Relaxed structures: InAl3As4

A uniaxial stress strained InAl3As4 along [001]. Positive strain is tensile. The atoms and the rest of the lattice relaxed, so that the only stress is the imposed one.

InAl3As4 (P-43m), +0.75% uniaxial strain along [001], relaxed in PBE (VASP):
{"group": "P-42m", "cell": {"a": 5.825, "c": 5.883}, "sites": [["Al", "1d", 0.5, 0.5, 0], ["Al", "2f", 0, 0.5, 0.5], ["As", "4n", 0.2607, 0.2607, 0.2606], ["In", "1a", 0, 0, 0]]}

InAl3As4 (P-43m), +1.5% uniaxial strain along [001], relaxed in PBE (VASP):
{"group": "P-42m", "cell": {"a": 5.811, "c": 5.926}, "sites": [["Al", "1d", 0.5, 0.5, 0], ["Al", "2f", 0, 0.5, 0.5], ["As", "4n", 0.2608, 0.2608, 0.2605], ["In", "1a", 0, 0, 0]]}

InAl3As4 (P-43m), +2.25% uniaxial strain along [001], relaxed in PBE (VASP):
{"group": "P-42m", "cell": {"a": 5.798, "c": 5.97}, "sites": [["Al", "1d", 0.5, 0.5, 0], ["Al", "2f", 0, 0.5, 0.5], ["As", "4n", 0.2608, 0.2608, 0.2604], ["In", "1a", 0, 0, 0]]}

InAl3As4 (P-43m), +2.25% uniaxial strain along [001], other dimensions held, relaxed in PBE (VASP):
{"group": "P-42m", "cell": {"a": 5.839, "c": 5.97}, "sites": [["Al", "1d", 0.5, 0.5, 0], ["Al", "2f", 0, 0.5, 0.5], ["As", "4n", 0.2607, 0.2607, 0.2604], ["In", "1a", 0, 0, 0]]}
